Relaxed structures: Sn2Te3

Biaxial strain was applied to Sn2Te3 in the (001) plane. Positive strain is tensile. The atoms and the rest of the lattice relaxed, so that the only stress is the imposed one.

Sn2Te3 (P1), relaxed in HSE06 (VASP):
10
Lattice="2.8578 -5.9296 -0.0013 6.5015 -0.0732 0.0444 3.4515 -1.9531 8.7747" pbc="T T T"
Sn 9.079 -5.416 0.253
Te 5.491 -4.741 0.842
Te 5.625 -2.355 2.239
Sn 2.771 -1.926 2.881
Te 8.866 -4.849 3.49
Sn 6.168 -4.687 4.667
Te 4.025 -1.457 5.991
Sn 9.314 -5.883 6.61
Te 7.57 -3.448 7.058
Te 5.481 -4.307 8.658

Sn2Te3 (P1), relaxed in PBEsol (VASP):
10
Lattice="2.6834 -5.6932 -0.0047 6.2545 0.0019 -0.0068 3.231 -1.8751 8.6558" pbc="T T T"
Sn 8.656 -5.201 0.253
Te 5.334 -4.586 0.845
Te 5.436 -2.116 2.236
Sn 2.511 -1.739 2.831
Te 8.502 -4.657 3.425
Sn 5.726 -4.329 4.565
Te 3.719 -1.469 5.828
Sn 8.952 -5.739 6.472
Te 7.279 -3.217 6.915
Te 5.073 -4.087 8.462

Sn2Te3 (P1), -0.5% biaxial strain in the (001) plane, relaxed in HSE06 (VASP):
10
Lattice="2.8524 -5.9087 -0.0016 6.4723 -0.0812 0.0428 3.4369 -1.9493 8.7882" pbc="T T T"
Sn 9.042 -5.419 0.252
Te 5.483 -4.727 0.841
Te 5.61 -2.344 2.246
Sn 2.753 -1.914 2.878
Te 8.832 -4.845 3.495
Sn 6.137 -4.678 4.677
Te 4.001 -1.462 5.999
Sn 9.287 -5.872 6.62
Te 7.541 -3.434 7.068
Te 5.455 -4.295 8.67

Sn2Te3 (P1), -0.5% biaxial strain in the (001) plane, relaxed in PBEsol (VASP):
10
Lattice="2.6698 -5.6637 -0.0047 6.2232 0.0021 -0.0091 3.2116 -1.8667 8.6801" pbc="T T T"
Sn 8.618 -5.192 0.252
Te 5.319 -4.562 0.841
Te 5.409 -2.1 2.248
Sn 2.486 -1.717 2.835
Te 8.455 -4.635 3.436
Sn 5.675 -4.299 4.585
Te 3.698 -1.472 5.838
Sn 8.918 -5.707 6.489
Te 7.243 -3.194 6.933
Te 5.043 -4.074 8.485

Sn2Te3 (P1), -0.5% biaxial strain in the (001) plane, relaxed in r2SCAN (VASP):
10
Lattice="2.8805 -5.9737 -0.0063 6.5495 -0.0755 0.0452 3.4792 -1.9597 8.8186" pbc="T T T"
Sn 9.165 -5.427 0.243
Te 5.526 -4.773 0.834
Te 5.653 -2.376 2.265
Sn 2.798 -1.953 2.9
Te 8.927 -4.884 3.506
Sn 6.227 -4.722 4.689
Te 4.055 -1.462 6.025
Sn 9.369 -5.921 6.637
Te 7.634 -3.478 7.077
Te 5.53 -4.336 8.706

Sn2Te3 (P1), +0.5% biaxial strain in the (001) plane, relaxed in HSE06 (VASP):
10
Lattice="2.8811 -5.9681 -0.0058 6.5374 -0.0819 0.0438 3.4715 -1.9629 8.757" pbc="T T T"
Sn 9.137 -5.444 0.243
Te 5.513 -4.772 0.839
Te 5.654 -2.388 2.234
Sn 2.803 -1.95 2.879
Te 8.915 -4.878 3.48
Sn 6.216 -4.728 4.65
Te 4.056 -1.456 5.983
Sn 9.361 -5.914 6.591
Te 7.609 -3.482 7.04
Te 5.524 -4.341 8.64

Sn2Te3 (P1), +0.5% biaxial strain in the (001) plane, relaxed in PBEsol (VASP):
10
Lattice="2.6966 -5.7206 -0.0055 6.2858 0.0022 -0.0054 3.2492 -1.8819 8.6343" pbc="T T T"
Sn 8.694 -5.21 0.252
Te 5.347 -4.607 0.849
Te 5.462 -2.13 2.224
Sn 2.535 -1.761 2.829
Te 8.548 -4.678 3.415
Sn 5.774 -4.36 4.546
Te 3.742 -1.464 5.82
Sn 8.985 -5.763 6.46
Te 7.312 -3.236 6.898
Te 5.101 -4.097 8.442

Sn2Te3 (P1), +0.5% biaxial strain in the (001) plane, relaxed in r2SCAN (VASP):
10
Lattice="2.9094 -6.0337 -0.0101 6.6154 -0.0762 0.0475 3.5158 -1.9733 8.7884" pbc="T T T"
Sn 2.652 -5.381 0.186
Te 5.561 -4.818 0.833
Te 5.695 -2.422 2.257
Sn 2.843 -1.986 2.9
Te 9.01 -4.917 3.493
Sn 6.306 -4.773 4.665
Te 4.115 -1.459 6.01
Sn 9.447 -5.957 6.608
Te 7.7 -3.523 7.052
Te 5.6 -4.385 8.679

Sn2Te3 (P1), +1% biaxial strain in the (001) plane, relaxed in HSE06 (VASP):
10
Lattice="2.8954 -5.9978 -0.0078 6.5699 -0.0824 0.0454 3.49 -1.9691 8.7453" pbc="T T T"
Sn 9.186 -5.461 0.239
Te 5.529 -4.794 0.838
Te 5.674 -2.408 2.229
Sn 2.826 -1.965 2.879
Te 8.958 -4.894 3.475
Sn 6.257 -4.755 4.64
Te 4.086 -1.453 5.978
Sn 9.398 -5.933 6.583
Te 7.643 -3.504 7.03
Te 5.559 -4.364 8.63

Sn2Te3 (P1), +1% biaxial strain in the (001) plane, relaxed in PBEsol (VASP):
10
Lattice="2.71 -5.7491 -0.0073 6.317 0.0022 -0.0051 3.2658 -1.8885 8.6137" pbc="T T T"
Sn 8.723 -5.216 0.253
Te 5.355 -4.633 0.851
Te 5.491 -2.147 2.208
Sn 2.565 -1.782 2.827
Te 8.597 -4.698 3.403
Sn 5.825 -4.392 4.524
Te 3.763 -1.457 5.811
Sn 9.018 -5.793 6.448
Te 7.346 -3.257 6.879
Te 5.128 -4.102 8.422

Sn2Te3 (P1), +1% biaxial strain in the (001) plane, relaxed in r2SCAN (VASP):
10
Lattice="2.9239 -6.0637 -0.0116 6.6483 -0.0766 0.0484 3.5336 -1.9808 8.7745" pbc="T T T"
Sn 2.668 -5.395 0.185
Te 5.577 -4.84 0.832
Te 5.716 -2.444 2.252
Sn 2.869 -2.005 2.9
Te 9.051 -4.933 3.487
Sn 6.345 -4.8 4.656
Te 4.143 -1.456 6
Sn 9.484 -5.978 6.597
Te 7.735 -3.545 7.039
Te 5.636 -4.411 8.664

Sn2Te3 (P1), +1% biaxial strain in the (001) plane, other dimensions held, relaxed in HSE06 (VASP):
10
Lattice="2.8954 -5.9978 -0.0053 6.5699 -0.0823 0.045 3.4901 -1.9731 8.7703" pbc="T T T"
Sn 9.185 -5.457 0.244
Te 5.529 -4.794 0.839
Te 5.674 -2.408 2.229
Sn 2.827 -1.972 2.884
Te 8.961 -4.898 3.487
Sn 6.263 -4.757 4.656
Te 4.079 -1.452 5.996
Sn 9.396 -5.939 6.609
Te 7.643 -3.508 7.053
Te 5.558 -4.366 8.656

Sn2Te3 (P1), +1% biaxial strain in the (001) plane, other dimensions held, relaxed in PBEsol (VASP):
10
Lattice="2.71 -5.7491 -0.0034 6.317 0.0022 -0.0056 3.2651 -1.8947 8.6561" pbc="T T T"
Sn 8.722 -5.22 0.258
Te 5.356 -4.633 0.855
Te 5.496 -2.147 2.212
Sn 2.57 -1.789 2.836
Te 8.605 -4.703 3.424
Sn 5.835 -4.4 4.546
Te 3.751 -1.453 5.84
Sn 9.008 -5.798 6.491
Te 7.336 -3.26 6.917
Te 5.126 -4.106 8.468

Sn2Te3 (P1), +1% biaxial strain in the (001) plane, other dimensions held, relaxed in r2SCAN (VASP):
10
Lattice="2.9239 -6.0637 -0.0087 6.6483 -0.0766 0.0484 3.5341 -1.9852 8.8053" pbc="T T T"
Sn 2.672 -5.396 0.184
Te 5.58 -4.838 0.833
Te 5.716 -2.443 2.256
Sn 2.869 -2.009 2.906
Te 9.053 -4.936 3.502
Sn 6.349 -4.804 4.675
Te 4.139 -1.456 6.025
Sn 9.481 -5.981 6.626
Te 7.731 -3.549 7.068
Te 5.636 -4.415 8.699
